Computed properties of BaMgZr2O6 (I-42m)

This crystal was derived from BaZrO3 (I4/mcm) by replacing 50% of the Ba by Mg in an ordered pattern.

VASP relaxed the cell in HSE06, with PBE PAW potentials (O, Mg, Zr_sv, Ba_sv_GW), a 520 eV cutoff, Gaussian smearing of 0.02 eV, 25% exact exchange screened at 0.2 1/Å, and energies, forces and stresses corrected to twice the k-points along each axis by r2SCAN's change. A copy was also relaxed with r2SCAN (VASP) and the machine-learned potential SevenNet-0+D3(BJ).

Computing times, on virtual CPUs of a shared AMD EPYC server
Method | k-points | One run
HSE06 (VASP) | 3×3×3 | not given
r2SCAN (VASP) | 6×6×6 | not given
mBJ (VASP) | 6×6×6 | not given
TASK (GPAW) | 6×6×6 | 7.1 min on 6 CPUs
DD-RSH-CAM (VASP) | 3×3×3 | not given
HSE06+BSE (VASP) | 5×5×5 | not given
SevenNet-0+D3(BJ) | n/a | under 1 s on 1 CPU
One run is the wall time to compute the 10-atom cell from scratch, at fixed geometry with those k-points, plus any analysis of its bands, orbitals and charges, which differs between methods. One run of DD-RSH-CAM (VASP) leaves out the run for its permittivity. Semilocal runs correct the energies, forces and stresses of HSE06 (VASP) for a coarse k-mesh, and a single run's time leaves them out. The time of a method with +BSE in its name includes its semilocal bands and screening, but not the run whose gap it borrows.

A machine-learned potential finds that this structure, once disturbed, distorts and gains at least 60 meV per atom. The HSE06 k-mesh is coarse, which can put its gap about 0.05 eV off.

The crystal is tetragonal (I-42m). Its primitive cell in fractional coordinates:
a, b, c = 5.748, 5.748, 5.748 Å; α, β, γ = 120.96°, 120.96°, 88.35°
O 0.25 0.25 0
O 0.75 0.75 0
O 0.7173 0.2173 0.8538
O 0.3634 0.8634 0.1462
O 0.1366 0.2827 0.5
O 0.7827 0.6366 0.5
Zr 0 0 0
Zr 0.5 0.5 0
Mg 0.75 0.25 0.5
Ba 0.25 0.75 0.5

Property | Method and value
Band gap (eV) | HSE06 gives 5.33, r2SCAN gives 4.27
Formation energy (eV/atom) | HSE06 gives −3.197, r2SCAN gives −3.361, SevenNet-0+D3(BJ) gives −3.093
Volume per atom (Å³) | HSE06 gives 13.23, r2SCAN gives 13.33, SevenNet-0+D3(BJ) gives 13.51
Harmonic-mean electron mass (m_e) | r2SCAN gives 1.020

In HSE06 the gap is indirect; the valence edge is mainly O p. Excitons were added by the Bethe-Salpeter equation (HSE06+BSE, in VASP), on r2SCAN bands moved rigidly to the gap of HSE06. In tests, such excitons' binding energies lay 10 to 90% above those of published calculations. The ions are held still. In a polar crystal their screening weakens the real binding, at times severalfold if it is well under 1 eV. The equation's k-mesh and limited bands can put its refractive index 5% off, or 10% near the absorption edge. HSE06's gap is often 1 to 3 eV too narrow in a wide-gap crystal, and about 1 eV in a thin film, which puts the excitons too low by as much, and an index up to 15% too high. In HSE06+BSE, the lowest direct exciton's binding energy is 0.73 eV and the mean refractive index at 589 nm is 2.17. The binding energy counts from the smallest direct gap, and that exciton is dark or weak.

At 0 K, SevenNet-0+D3(BJ) finds it unstable, with imaginary vibration at the zone centre (down to 143i cm⁻¹).